Crystal record: Sr6Mn2Rh3O15 (R32)

The starting structure is that of Sr6Rh5O15 (R32), with the Rh on one of its sites replaced by Mn.

VASP relaxed the atoms and the lattice in PBE+U, with PBE PAW potentials (O, Mn_pv, Sr_sv, Rh_pv), a 520 eV cutoff, Gaussian smearing of 0.05 eV, U = 3.9 eV on Mn d and 3×3×3 k-points along the computed cell's own vectors. r2SCAN was run once at that geometry, with no U, from the same starting spins. The spins are collinear and spin–orbit coupling is left out, so no moment has an orbital part. An atom's moment is the part within a sphere round it, so the atoms' moments needn't add up to the cell's. In a test, such moments on V to Ni lay typically 0.2 to 0.4 μB from measured ordered moments. In a test, a search of spin orders like the one below ended with antiparallel spins for three in four known antiferromagnets, and with parallel ones for seven in eight ferromagnets.

Computing times, on virtual CPUs of a shared server
Method | k-points | Work | Runs | Total CPU time
PBE+U (VASP) | 3×3×3 | 1 cell of 26 atoms, relaxed | 8 | 1.8 h
r2SCAN (VASP) | 3×3×3 | 1 cell of 26 atoms, fixed geometry | 1 | 26 min
A total includes any relaxation, mostly from another method's geometry, and further runs for band edges, spin states, other properties or references, whose cells and meshes can differ.

In a metal, r2SCAN tends to overstate moments. The PBE+U formation energy is against the pure elements, each relaxed by the same method but with no U on Mn. It includes the fitted corrections of Wang et al. (2021) that the Materials Project uses: −0.687 eV for each O and −1.668 eV for each Mn. In a test on known compounds, such values lay typically 0.05 eV per atom from measured enthalpies, and over 0.18 in one case of ten. It doesn't show whether the crystal is stable against other compounds.

The crystal is trigonal (R32). Its 26-atom cell in fractional coordinates:
a, b, c = 7.114, 7.114, 7.114 Å; α, β, γ = 85.44°, 85.44°, 85.44°
O 0.5614 0.3504 0.2613
O 0.2613 0.5614 0.3504
O 0.3504 0.2613 0.5614
O 0.6496 0.4386 0.7387
O 0.7387 0.6496 0.4386
O 0.4386 0.7387 0.6496
O 0.8468 0.1532 0
O 0 0.8468 0.1532
O 0.1532 0 0.8468
O 0.0148 0.1998 0.3346
O 0.3346 0.0148 0.1998
O 0.9852 0.6654 0.8002
O 0.6654 0.8002 0.9852
O 0.8002 0.9852 0.6654
O 0.1998 0.3346 0.0148
Mn 0.905 0.905 0.905
Mn 0.095 0.095 0.095
Sr 0.6726 0 0.3274
Sr 0 0.3274 0.6726
Sr 0.3274 0.6726 0
Sr 0.8532 0.5 0.1468
Sr 0.5 0.1468 0.8532
Sr 0.1468 0.8532 0.5
Rh 0.711 0.711 0.711
Rh 0.289 0.289 0.289
Rh 0.5 0.5 0.5

Spin moments in μB, in the same order of atoms:
PBE+U: 0.05 0.05 0.05 0.05 0.05 0.05 0.00 0.00 0.00 0.02 0.02 −0.01 −0.01 −0.01 0.02 3.01 −3.02 0.00 0.00 0.00 0.00 0.00 0.00 0.13 0.02 0.46
r2SCAN: 0.05 0.05 0.05 0.05 0.05 0.05 0.00 0.00 0.00 −0.02 −0.02 0.02 0.02 0.02 −0.02 2.76 −2.76 0.00 0.00 0.00 0.00 0.00 0.00 0.14 −0.01 0.48

Property | Method and value
Net spin moment of the 26-atom cell | PBE+U gives 1.00 μB, r2SCAN gives 1.00 μB
Formation energy | PBE+U gives −2.339 eV/atom
Volume | PBE+U gives 13.72 Å³ per atom

In PBE+U the state given has antiparallel spins that don't cancel, and no gap or one of under 0.1 eV. Its spins started with sizes of 5 μB on Mn and 1 μB on some of the Rh. The crystal was first relaxed from a start with parallel spins, and two other patterns of signs were then tried at that geometry. The lower lay 5 meV per atom of Mn or Rh below the first state, so it was relaxed in its turn and is the one given. The first had parallel spins, with a net moment of 7.00 μB for this cell. So small a difference leaves the true order open. The relaxation kept the symmetry of the atoms and their starting spins. Any distortions of under 0.02 Å were then averaged out.